Relaxed structures: YSc3In3N7

In YSc3In3N7, one In atom in 9 (site 2 of 3) was replaced by Sn or Hg. All runs used one cell of 42 atoms, in which the atoms and the lattice relaxed.

YSc3In3N7 (Cm), relaxed in r2SCAN+D3(BJ):
{"group": "Cm", "cell": {"a": 14.289, "b": 3.278, "c": 7.922, "beta": 112.3}, "sites": [["In", "2a", 0.0714, 0.5, 0.7168], ["In", "2a", 0.1419, 0, 0.4292], ["In", "2a", 0.3586, 0.5, 0.5739], ["N", "2a", 0.0633, 0.5, 0.2063], ["N", "2a", 0.1425, 0, 0.9255], ["N", "2a", 0.216, 0.5, 0.6463], ["N", "2a", 0.2913, 0, 0.3627], ["N", "2a", 0.3602, 0.5, 0.0678], ["N", "2a", 0.4276, 0, 0.7954], ["N", "2a", 0.4991, 0.5, 0.4951], ["Sc", "2a", 0.2867, 0, 0.8522], ["Sc", "2a", 0.4321, 0, 0.2871], ["Sc", "2a", 0.4952, 0.5, 0.9982], ["Y", "2a", 0.2141, 0.5, 0.1436]]}

Sn substituting for In (site 2 of 3) in YSc3In3N7 (Cm), 1 in 9, relaxed in r2SCAN:
42
Lattice="-3.0246 0 7.3693 7.1667 -4.9233 -0.0069 7.1667 4.9233 -0.0069" pbc="T T T"
Sc 7.227 -1.641 0.009
Sc 0.062 -0.009 0.017
Sc 7.229 1.651 0.01
N 4.899 -1.641 0.547
N 12.067 0.003 0.543
N 4.9 1.638 0.55
Sc 2.604 -1.641 1.049
Sc 9.77 -0.016 1.055
Sc 2.603 1.657 1.062
N 7.586 -3.281 1.506
N 7.586 -0.001 1.506
N 7.584 3.282 1.491
In 5.289 -3.287 2.081
In 5.289 0.005 2.081
In 5.287 3.282 2.086
N 10.168 -1.641 2.608
N 3.017 -0.053 2.666
N 10.184 1.694 2.659
In 7.911 -1.641 3.131
In 0.734 0.003 3.135
In 7.901 1.639 3.129
N 5.574 -1.641 3.719
N -1.507 -0.007 3.716
N 5.66 1.648 3.71
Sn 3.412 -1.641 4.194
In 10.576 -0.006 4.19
In 3.409 1.648 4.197
N 1.159 -1.641 4.664
N 8.217 -0.006 4.68
N 1.05 1.647 4.687
Sc 6.003 -3.292 5.268
Sc 6.003 0.009 5.268
Sc 5.97 3.282 5.263
N 3.838 -3.232 5.785
N 3.838 -0.05 5.785
N 3.859 3.282 5.839
Y 8.675 -1.641 6.305
Y 1.502 0.004 6.32
Y 8.669 1.637 6.313
N 6.357 -1.641 6.879
N -0.819 0.003 6.866
N 6.348 1.638 6.859

Sn substituting for In (site 2 of 3) in YSc3In3N7 (Cm), 1 in 9, relaxed in PBEsol:
42
Lattice="-3.008 0 7.3248 7.1353 -4.9041 -0.0036 7.1353 4.9041 -0.0036" pbc="T T T"
Sc 7.196 -1.635 0.013
Sc 0.063 -0.008 0.013
Sc 7.199 1.643 0.01
N 4.872 -1.635 0.536
N 12.008 0.002 0.535
N 4.873 1.632 0.539
Sc 2.591 -1.635 1.039
Sc 9.729 -0.016 1.053
Sc 2.593 1.65 1.057
N 7.558 -3.269 1.489
N 7.558 -0.001 1.489
N 7.556 3.269 1.473
In 5.267 -3.275 2.066
In 5.267 0.005 2.066
In 5.266 3.269 2.071
N 10.121 -1.635 2.594
N 3.001 -0.052 2.647
N 10.136 1.687 2.643
In 7.876 -1.635 3.115
In 0.731 0.003 3.115
In 7.867 1.632 3.111
N 5.557 -1.635 3.705
N -1.498 -0.006 3.698
N 5.637 1.641 3.694
Sn 3.398 -1.635 4.176
In 10.531 -0.007 4.177
In 3.396 1.642 4.181
N 1.139 -1.635 4.648
N 8.175 -0.005 4.666
N 1.04 1.64 4.669
Sc 5.984 -3.279 5.243
Sc 5.984 0.01 5.243
Sc 5.954 3.269 5.235
N 3.83 -3.222 5.769
N 3.83 -0.048 5.769
N 3.85 3.269 5.82
Y 8.642 -1.635 6.271
Y 1.499 0.005 6.282
Y 8.634 1.63 6.279
N 6.334 -1.635 6.843
N -0.812 0.004 6.824
N 6.324 1.631 6.821

Sn substituting for In (site 2 of 3) in YSc3In3N7 (Cm), 1 in 9, relaxed in r2SCAN+D3(BJ):
42
Lattice="-3.0116 0 7.3407 7.138 -4.9057 -0.006 7.138 4.9057 -0.006" pbc="T T T"
Sc 7.196 -1.635 0.011
Sc 0.059 -0.009 0.015
Sc 7.197 1.644 0.009
N 4.88 -1.635 0.547
N 12.019 0.003 0.543
N 4.881 1.633 0.549
Sc 2.595 -1.635 1.044
Sc 9.733 -0.015 1.053
Sc 2.595 1.65 1.059
N 7.554 -3.27 1.501
N 7.554 -0.001 1.501
N 7.553 3.27 1.486
In 5.269 -3.276 2.075
In 5.269 0.005 2.075
In 5.266 3.27 2.08
N 10.128 -1.635 2.598
N 10.143 1.687 2.649
N 3.005 -0.052 2.655
In 7.878 -1.635 3.118
In 0.731 0.003 3.121
In 7.869 1.633 3.115
N 5.555 -1.635 3.706
N -1.501 -0.006 3.703
N 5.637 1.641 3.697
Sn 3.398 -1.635 4.18
In 10.533 -0.007 4.177
In 3.395 1.642 4.183
N 1.152 -1.635 4.646
N 8.185 -0.005 4.662
N 1.047 1.64 4.668
Sc 5.982 -3.28 5.249
Sc 5.982 0.009 5.249
Sc 5.951 3.27 5.243
N 3.823 -3.221 5.764
N 3.823 -0.049 5.764
N 3.843 3.27 5.817
Y 8.641 -1.635 6.281
Y 1.496 0.004 6.295
Y 8.634 1.631 6.289
N -0.814 0.003 6.839
N 6.324 1.632 6.833
N 6.333 -1.635 6.852

Hg substituting for In (site 2 of 3) in YSc3In3N7 (Cm), 1 in 9, relaxed in r2SCAN:
42
Lattice="-3.0211 0 7.3649 7.1918 -4.945 0.0068 7.1918 4.945 0.0068" pbc="T T T"
Sc 7.256 -1.648 0.019
Sc 0.069 -0.005 0.025
Sc 7.261 1.653 0.032
N 4.917 1.653 0.549
N 4.921 -1.648 0.555
N 12.109 -0.004 0.555
Sc 2.64 -1.648 1.133
Sc 9.813 0.005 1.076
Sc 2.621 1.644 1.069
N 7.616 -3.295 1.512
N 7.616 -0.002 1.512
N 7.619 3.297 1.538
In 5.305 -3.291 2.094
In 5.305 -0.006 2.094
In 5.299 3.297 2.092
N 2.996 0.062 2.541
N 10.188 1.587 2.548
N 10.208 -1.648 2.611
In 7.969 -1.648 3.136
In 0.745 0.001 3.145
In 7.937 1.648 3.152
N 5.659 -4.932 3.718
N 5.784 -1.648 3.7
N 5.659 1.636 3.718
In 10.619 0.004 4.205
In 3.427 1.644 4.198
Hg 3.415 -1.648 4.267
N 0.946 -1.648 4.718
N 8.292 0.011 4.702
N 1.1 1.637 4.695
Sc 5.996 -3.292 5.251
Sc 5.996 -0.005 5.251
Sc 6.009 3.297 5.282
N 3.91 -3.365 5.924
N 3.91 0.068 5.924
N 3.877 3.297 5.858
Y 8.723 -1.648 6.309
Y 1.531 -0.008 6.298
Y 8.723 1.656 6.305
N 6.376 -1.648 6.849
N -0.801 0.002 6.867
N 6.391 1.647 6.874

Hg substituting for In (site 2 of 3) in YSc3In3N7 (Cm), 1 in 9, relaxed in PBEsol:
42
Lattice="-3.0051 0 7.3139 7.1582 -4.9259 0.0087 7.1582 4.9259 0.0087" pbc="T T T"
Sc 7.219 -1.642 0.017
Sc 0.067 -0.005 0.025
Sc 7.225 1.647 0.034
N 4.895 -1.642 0.54
N 12.048 -0.004 0.544
N 4.89 1.646 0.536
Sc 2.631 -1.642 1.126
Sc 9.767 0.004 1.067
Sc 2.609 1.638 1.058
N 7.586 -3.282 1.493
N 7.586 -0.002 1.493
N 7.589 3.284 1.52
In 5.281 -3.277 2.078
In 5.281 -0.007 2.078
In 5.276 3.284 2.076
N 2.983 0.059 2.523
N 10.141 1.583 2.531
N 10.16 -1.642 2.591
In 7.932 -1.642 3.114
In 0.744 0.001 3.122
In 7.902 1.641 3.13
N 5.636 -4.915 3.7
N 5.754 -1.642 3.68
N 5.636 1.631 3.7
Hg 3.398 -1.642 4.25
In 10.57 0.004 4.184
In 3.412 1.638 4.175
N 0.94 -1.642 4.693
N 8.246 0.01 4.68
N 1.087 1.632 4.671
Sc 5.97 -3.278 5.218
Sc 5.97 -0.006 5.218
Sc 5.985 3.284 5.252
N 3.865 3.284 5.834
N 3.896 -3.349 5.896
N 3.896 0.065 5.896
Y 8.684 -1.642 6.265
Y 1.526 -0.008 6.253
Y 8.685 1.65 6.262
N 6.349 -1.642 6.802
N -0.795 0.001 6.82
N 6.364 1.64 6.829

Hg substituting for In (site 2 of 3) in YSc3In3N7 (Cm), 1 in 9, relaxed in r2SCAN+D3(BJ):
42
Lattice="-3.0082 0 7.3359 7.1625 -4.9271 0.0074 7.1625 4.9271 0.0074" pbc="T T T"
Sc 7.225 -1.642 0.019
Sc 0.068 -0.005 0.026
Sc 7.23 1.648 0.033
N 4.895 1.647 0.548
N 4.9 -1.642 0.553
N 12.058 -0.004 0.555
Sc 2.632 -1.642 1.126
Sc 9.776 0.004 1.071
Sc 2.613 1.638 1.063
N 7.583 -3.283 1.507
N 7.583 -0.002 1.507
N 7.586 3.285 1.532
In 5.284 -3.279 2.087
In 5.284 -0.006 2.087
In 5.278 3.285 2.085
N 2.984 0.06 2.534
N 10.147 1.582 2.542
N 10.166 -1.642 2.602
In 7.937 -1.642 3.122
In 0.743 0.001 3.13
In 7.905 1.642 3.138
N 5.637 -4.915 3.705
N 5.758 -1.642 3.687
N 5.637 1.631 3.705
In 10.575 0.004 4.191
In 3.413 1.638 4.184
Hg 3.401 -1.642 4.253
N 0.945 -1.642 4.697
N 8.256 0.01 4.683
N 1.093 1.632 4.676
Sc 5.975 -3.28 5.231
Sc 5.975 -0.004 5.231
Sc 5.986 3.285 5.261
N 3.861 3.285 5.836
N 3.893 -3.353 5.901
N 3.893 0.068 5.901
Y 8.688 -1.642 6.284
Y 1.526 -0.008 6.272
Y 8.688 1.65 6.28
N 6.352 -1.642 6.824
N -0.797 0.001 6.841
N 6.366 1.641 6.849
